Relaxed structures: Si7C

One point defect at a time was put into Si7C: C vacancy; Si-on-C antisite; C-on-Si antisite (next to 1 C). The perfect cell has 32 atoms. Its lattice was held, and the atoms relaxed.

A neutral Si-on-C antisite in Si7C (P-43m), 32-atom cell, relaxed in PBE (GPAW):
{"group": "I-43m", "cell": {"a": 10.402}, "sites": [["C", "6b", 0, 0, 0.5], ["Si", "2a", 0, 0, 0], ["Si", "8c", 0.1321, 0.1321, 0.1321], ["Si", "24g", 0.0017, 0.2562, 0.7438], ["Si", "24g", 0.1095, 0.1095, 0.6113]]}

A neutral C-on-Si antisite (next to 1 C) in Si7C (P-43m), 32-atom cell, relaxed in PBE (GPAW):
{"group": "R3m", "cell": {"a": 14.711, "c": 9.008}, "sites": [["C", "3a", 0, 0, 0.0211], ["C", "3a", 0, 0, 0.2144], ["C", "9b", 0.0005, 0.5002, 0.254], ["Si", "9b", 0.0721, 0.1443, 0.9313], ["Si", "9b", 0.0897, 0.1794, 0.6655], ["Si", "9b", 0.1476, 0.0738, 0.3142], ["Si", "9b", 0.1642, 0.0821, 0.5778], ["Si", "9b", 0.1669, 0.3338, 0.3584], ["Si", "18c", 0.0828, 0.4135, 0.9174], ["Si", "18c", 0.0971, 0.413, 0.6594]]}
